Crystal record: BaSrCaMg (Pm)

This crystal was modelled from BaCa2Mg (P4mm) by making a 2 + 2 superlattice of Ca and Sr (100) planes (on the ordered crystal's own axes).

Method
Structure relaxed by PBEsol in our DFT code. Relaxed separately: the machine-learned potential MACE-MPA-0, r2SCAN (our DFT code) and OFR2 (VASP).

Computing times, on virtual CPUs of a shared AMD EPYC server
Method | k-points | One run
PBEsol (our DFT code) | 8×4×4 | 80 s on 1 CPU
r2SCAN (our DFT code) | 8×4×4 | 1.7 min on 1 CPU
OFR2 (VASP) | 8×4×4 | not given
MACE-MPA-0 | n/a | under 1 s on 1 CPU
One run is the wall time to compute the 8-atom cell from scratch, at fixed geometry with those k-points, plus any analysis of its bands, orbitals and charges, which differs between methods.

OFR2 is an orbital-free form of r2SCAN, made for metals, which takes the density's Laplacian in place of the kinetic energy density. The density of states is a broadened average over interpolated bands, and can be 20% or more from the value at the Fermi level itself.

Structure
Monoclinic, Pm (No. 6), with a = 8.358 Å, b = 4.175 Å, c = 9.789 Å, β = 90.1°
Mg 1b (0.738, 1/2, 0.239), 1b (0.263, 1/2, 0.235)
Sr 1a (0.007, 0, 0.422), 1b (0.746, 1/2, 0.695)
Ca 1a (0.493, 0, 0.424), 1b (0.254, 1/2, 0.698)
Ba 1a (0.003, 0, 0.012), 1a (0.497, 0, 0.007)

Stability
At 0 K, PBEsol finds no imaginary vibration at the zone centre.

Properties
Property | PBEsol | MACE-MPA-0 | r2SCAN | OFR2
Formation energy (eV/atom) | −0.017 | −0.014 | −0.010 | n/a
Volume per atom (Å³) | 42.70 | 44.64 | 45.76 | 43.68
Bulk modulus (GPa) | 15 | 15 | 15 | n/a
Density of states within 0.4 eV of E_F (states/eV per atom) | 1.20 | n/a | 1.11 | 1.16
Shear modulus (GPa) | 6 | 8 | 8 | n/a
Debye temperature from elasticity (K) | 135 | 159 | 157 | n/a

It has no band gap in PBEsol.